Relaxed structures: TiV3Al2C2

One point defect at a time was put into TiV3Al2C2: Al-on-Ti antisite; Al-on-V antisite (site 1 of 3). The perfect cell has 32 atoms. Its lattice was held, and the atoms relaxed.

TiV3Al2C2 (P3m1), relaxed in r2SCAN+rVV10:
{"group": "P3m1", "cell": {"a": 2.914, "c": 13.277}, "sites": [["Al", "1b", "1/3", "2/3", 0.2523], ["Al", "1c", "2/3", "1/3", 0.7424], ["C", "1a", 0, 0, 0.0074], ["C", "1a", 0, 0, 0.4976], ["Ti", "1b", "1/3", "2/3", 0.915], ["V", "1b", "1/3", "2/3", 0.5812], ["V", "1c", "2/3", "1/3", 0.0905], ["V", "1c", "2/3", "1/3", 0.4135]]}

A neutral Al-on-Ti antisite in TiV3Al2C2 (P3m1), 32-atom cell, relaxed in r2SCAN:
{"group": "P3m1", "cell": {"a": 5.84, "c": 13.298}, "sites": [["Al", "1a", 0, 0, 0.2525], ["Al", "1a", 0, 0, 0.9163], ["Al", "1c", "2/3", "1/3", 0.7421], ["Al", "3d", 0, 0.5, 0.2522], ["Al", "3d", 0.1663, 0.3327, 0.7412], ["C", "1b", "1/3", "2/3", 0.0074], ["C", "1b", "1/3", "2/3", 0.4974], ["C", "3d", 0.3331, 0.1665, 0.4977], ["C", "3d", 0.3343, 0.1672, 0.0072], ["Ti", "3d", 0.5004, 0.0009, 0.9162], ["V", "1a", 0, 0, 0.5814], ["V", "1c", "2/3", "1/3", 0.0913], ["V", "1c", "2/3", "1/3", 0.4137], ["V", "3d", 0, 0.5, 0.581], ["V", "3d", 0.1665, 0.3329, 0.0903], ["V", "3d", 0.1665, 0.3331, 0.4137]]}

A neutral Al-on-Ti antisite in TiV3Al2C2 (P3m1), 32-atom cell, relaxed in PBEsol:
{"group": "P3m1", "cell": {"a": 5.818, "c": 13.217}, "sites": [["Al", "1a", 0, 0, 0.2526], ["Al", "1a", 0, 0, 0.9162], ["Al", "1c", "2/3", "1/3", 0.742], ["Al", "3d", 0.1668, 0.3335, 0.7409], ["Al", "3d", 0.5001, 0.0001, 0.2523], ["C", "1b", "1/3", "2/3", 0.0075], ["C", "1b", "1/3", "2/3", 0.4971], ["C", "3d", 0.333, 0.1665, 0.4975], ["C", "3d", 0.3344, 0.1672, 0.0073], ["Ti", "3d", 0.5004, 0.0009, 0.9167], ["V", "1a", 0, 0, 0.5805], ["V", "1c", "2/3", "1/3", 0.0913], ["V", "1c", "2/3", "1/3", 0.4143], ["V", "3d", 0, 0.5, 0.5801], ["V", "3d", 0.1665, 0.3331, 0.4142], ["V", "3d", 0.1666, 0.3331, 0.0904]]}

A neutral Al-on-Ti antisite in TiV3Al2C2 (P3m1), 32-atom cell, relaxed in r2SCAN+rVV10:
{"group": "P3m1", "cell": {"a": 5.829, "c": 13.277}, "sites": [["Al", "1a", 0, 0, 0.2525], ["Al", "1a", 0, 0, 0.916], ["Al", "1c", "2/3", "1/3", 0.7421], ["Al", "3d", 0, 0.5, 0.2522], ["Al", "3d", 0.1663, 0.3327, 0.7413], ["C", "1b", "1/3", "2/3", 0.0074], ["C", "1b", "1/3", "2/3", 0.4973], ["C", "3d", 0.3331, 0.1665, 0.4977], ["C", "3d", 0.3342, 0.1671, 0.0071], ["Ti", "3d", 0.5004, 0.0008, 0.916], ["V", "1a", 0, 0, 0.5816], ["V", "1c", "2/3", "1/3", 0.0914], ["V", "1c", "2/3", "1/3", 0.4135], ["V", "3d", 0, 0.5, 0.5812], ["V", "3d", 0.1665, 0.3329, 0.0905], ["V", "3d", 0.1665, 0.3331, 0.4135]]}

A neutral Al-on-V antisite (site 1 of 3) in TiV3Al2C2 (P3m1), 32-atom cell, relaxed in r2SCAN:
{"group": "P3m1", "cell": {"a": 5.84, "c": 13.298}, "sites": [["Al", "1a", 0, 0, 0.0882], ["Al", "1a", 0, 0, 0.7429], ["Al", "1b", "1/3", "2/3", 0.2509], ["Al", "3d", 0.3333, "1/6", 0.2548], ["Al", "3d", 0.5005, 0.0011, 0.7426], ["C", "1c", "2/3", "1/3", 0.0079], ["C", "1c", "2/3", "1/3", 0.4985], ["C", "3d", 0.1666, 0.3332, 0.4983], ["C", "3d", 0.1705, 0.3409, 0.0051], ["Ti", "1b", "1/3", "2/3", 0.9129], ["Ti", "3d", 0.333, 0.1665, 0.9157], ["V", "1a", 0, 0, 0.4141], ["V", "1b", "1/3", "2/3", 0.5823], ["V", "3d", 0.0003, 0.5001, 0.4149], ["V", "3d", 0.0031, 0.5015, 0.0879], ["V", "3d", 0.3331, 0.1665, 0.5815]]}

A neutral Al-on-V antisite (site 1 of 3) in TiV3Al2C2 (P3m1), 32-atom cell, relaxed in PBEsol:
{"group": "P3m1", "cell": {"a": 5.818, "c": 13.217}, "sites": [["Al", "1a", 0, 0, 0.0884], ["Al", "1a", 0, 0, 0.7429], ["Al", "1b", "1/3", "2/3", 0.251], ["Al", "3d", 0.3339, 0.1669, 0.2551], ["Al", "3d", 0.5005, 0.001, 0.7426], ["C", "1c", "2/3", "1/3", 0.0075], ["C", "1c", "2/3", "1/3", 0.4985], ["C", "3d", 0.1666, 0.3332, 0.4983], ["C", "3d", 0.1705, 0.3411, 0.0049], ["Ti", "1b", "1/3", "2/3", 0.9129], ["Ti", "3d", 0.3333, 0.1667, 0.9158], ["V", "1a", 0, 0, 0.415], ["V", "1b", "1/3", "2/3", 0.5815], ["V", "3d", 0.0003, 0.5001, 0.4156], ["V", "3d", 0.003, 0.5015, 0.0877], ["V", "3d", 0.3331, 0.1665, 0.5808]]}

A neutral Al-on-V antisite (site 1 of 3) in TiV3Al2C2 (P3m1), 32-atom cell, relaxed in r2SCAN+rVV10:
{"group": "P3m1", "cell": {"a": 5.829, "c": 13.277}, "sites": [["Al", "1a", 0, 0, 0.0884], ["Al", "1a", 0, 0, 0.743], ["Al", "1b", "1/3", "2/3", 0.2509], ["Al", "3d", 0.3334, 0.1667, 0.2547], ["Al", "3d", 0.5005, 0.0011, 0.7427], ["C", "1c", "2/3", "1/3", 0.0078], ["C", "1c", "2/3", "1/3", 0.4985], ["C", "3d", 0.1666, 0.3333, 0.4983], ["C", "3d", 0.1705, 0.3409, 0.0051], ["Ti", "1b", "1/3", "2/3", 0.9127], ["Ti", "3d", 0.333, 0.1665, 0.9155], ["V", "1a", 0, 0, 0.4139], ["V", "1b", "1/3", "2/3", 0.5825], ["V", "3d", 0.0003, 0.5001, 0.4147], ["V", "3d", 0.003, 0.5015, 0.088], ["V", "3d", 0.3331, 0.1665, 0.5817]]}
